Relaxed structures: SrBi2Al2O7

In SrBi2Al2O7, one Al atom in 8 was replaced by Si, Ge or Cd. All runs used one cell of 48 atoms, in which the atoms and the lattice relaxed.

SrBi2Al2O7 (R32), relaxed in PBEsol:
{"group": "R32", "cell": {"a": 5.418, "c": 23.342}, "sites": [["Al", "6c", 0, 0, 0.4251], ["Bi", "6c", 0, 0, 0.2177], ["O", "3b", 0, 0, 0.5], ["O", "18f", 0.0091, 0.3733, 0.0678], ["Sr", "3a", 0, 0, 0]]}

Si substituting for Al in SrBi2Al2O7 (R32), 1 in 8, spin-polarized, relaxed in r2SCAN:
{"group": "R3", "cell": {"a": 10.841, "c": 23.174}, "sites": [["Al", "3a", 0, 0, 0.0726], ["Al", "9b", 0.0006, 0.5002, 0.0754], ["Al", "9b", 0.0025, 0.5054, 0.9252], ["Bi", "3a", 0, 0, 0.2801], ["Bi", "3a", 0, 0, 0.7142], ["Bi", "9b", 0.0048, 0.4975, 0.2871], ["Bi", "9b", 0.1663, 0.828, 0.0498], ["O", "3a", 0, 0, 0.9962], ["O", "9b", 0.003, 0.3157, 0.4309], ["O", "9b", 0.0047, 0.8145, 0.4349], ["O", "9b", 0.0111, 0.5139, 0.0003], ["O", "9b", 0.0124, 0.8515, 0.0945], ["O", "9b", 0.0193, 0.8488, 0.2318], ["O", "9b", 0.024, 0.3501, 0.2365], ["O", "9b", 0.1441, 0.6672, 0.2361], ["O", "9b", 0.153, 0.1307, 0.9032], ["O", "9b", 0.1706, 0.1466, 0.7652], ["Si", "3a", 0, 0, 0.9259], ["Sr", "3a", 0, 0, 0.5017], ["Sr", "9b", 0.0044, 0.5008, 0.4987]]}

Si substituting for Al in SrBi2Al2O7 (R32), 1 in 8, spin-polarized, relaxed in PBEsol:
{"group": "R3", "cell": {"a": 10.807, "c": 23.133}, "sites": [["Al", "3a", 0, 0, 0.0723], ["Al", "9b", 0.0007, 0.5011, 0.0759], ["Al", "9b", 0.0026, 0.5056, 0.9252], ["Bi", "3a", 0, 0, 0.2798], ["Bi", "3a", 0, 0, 0.7146], ["Bi", "9b", 0.0041, 0.4983, 0.2876], ["Bi", "9b", 0.1667, 0.827, 0.0493], ["O", "3a", 0, 0, 0.9956], ["O", "9b", 0.0037, 0.3188, 0.4305], ["O", "9b", 0.004, 0.8156, 0.4362], ["O", "9b", 0.0109, 0.8496, 0.0941], ["O", "9b", 0.0132, 0.5204, 0.0006], ["O", "9b", 0.0182, 0.8477, 0.2308], ["O", "9b", 0.0209, 0.3471, 0.2374], ["O", "9b", 0.1469, 0.6671, 0.2362], ["O", "9b", 0.1539, 0.1326, 0.9023], ["O", "9b", 0.1701, 0.1493, 0.7655], ["Si", "3a", 0, 0, 0.925], ["Sr", "3a", 0, 0, 0.5021], ["Sr", "9b", 0.003, 0.4997, 0.4986]]}

Ge substituting for Al in SrBi2Al2O7 (R32), 1 in 8, spin-polarized, relaxed in r2SCAN:
{"group": "R3", "cell": {"a": 10.871, "c": 23.279}, "sites": [["Al", "3a", 0, 0, 0.0746], ["Al", "9b", 0.0023, 0.5042, 0.9254], ["Al", "9b", 0.1654, 0.8319, 0.4085], ["Bi", "3a", 0, 0, 0.2807], ["Bi", "3a", 0, 0, 0.7153], ["Bi", "9b", 0.009, 0.501, 0.2865], ["Bi", "9b", 0.1675, 0.8299, 0.0502], ["Ge", "3a", 0, 0, 0.9239], ["O", "3a", 0, 0, 0.999], ["O", "9b", 0.0044, 0.8141, 0.4343], ["O", "9b", 0.0053, 0.3168, 0.4306], ["O", "9b", 0.0085, 0.5134, 0.0002], ["O", "9b", 0.0176, 0.8552, 0.0967], ["O", "9b", 0.0212, 0.8507, 0.2324], ["O", "9b", 0.0233, 0.3499, 0.2368], ["O", "9b", 0.1482, 0.6701, 0.2358], ["O", "9b", 0.1637, 0.1431, 0.9013], ["O", "9b", 0.1705, 0.1488, 0.7649], ["Sr", "3a", 0, 0, 0.5008], ["Sr", "9b", 0.1653, 0.3343, 0.8317]]}

Ge substituting for Al in SrBi2Al2O7 (R32), 1 in 8, spin-polarized, relaxed in PBEsol:
{"group": "R3", "cell": {"a": 10.836, "c": 23.231}, "sites": [["Al", "3a", 0, 0, 0.0745], ["Al", "9b", 0.0001, 0.502, 0.0755], ["Al", "9b", 0.0024, 0.5046, 0.9253], ["Bi", "3a", 0, 0, 0.2801], ["Bi", "3a", 0, 0, 0.7152], ["Bi", "9b", 0.0085, 0.5014, 0.2871], ["Bi", "9b", 0.1672, 0.8287, 0.0498], ["Ge", "3a", 0, 0, 0.923], ["O", "3a", 0, 0, 0.9985], ["O", "9b", 0.0039, 0.8155, 0.4354], ["O", "9b", 0.0054, 0.3193, 0.4302], ["O", "9b", 0.0111, 0.5195, 0.0004], ["O", "9b", 0.0153, 0.8526, 0.0965], ["O", "9b", 0.0199, 0.8493, 0.2312], ["O", "9b", 0.0205, 0.3472, 0.2375], ["O", "9b", 0.1509, 0.6699, 0.236], ["O", "9b", 0.1648, 0.1454, 0.9006], ["O", "9b", 0.17, 0.1508, 0.7653], ["Sr", "3a", 0, 0, 0.5012], ["Sr", "9b", 0.165, 0.3348, 0.8315]]}
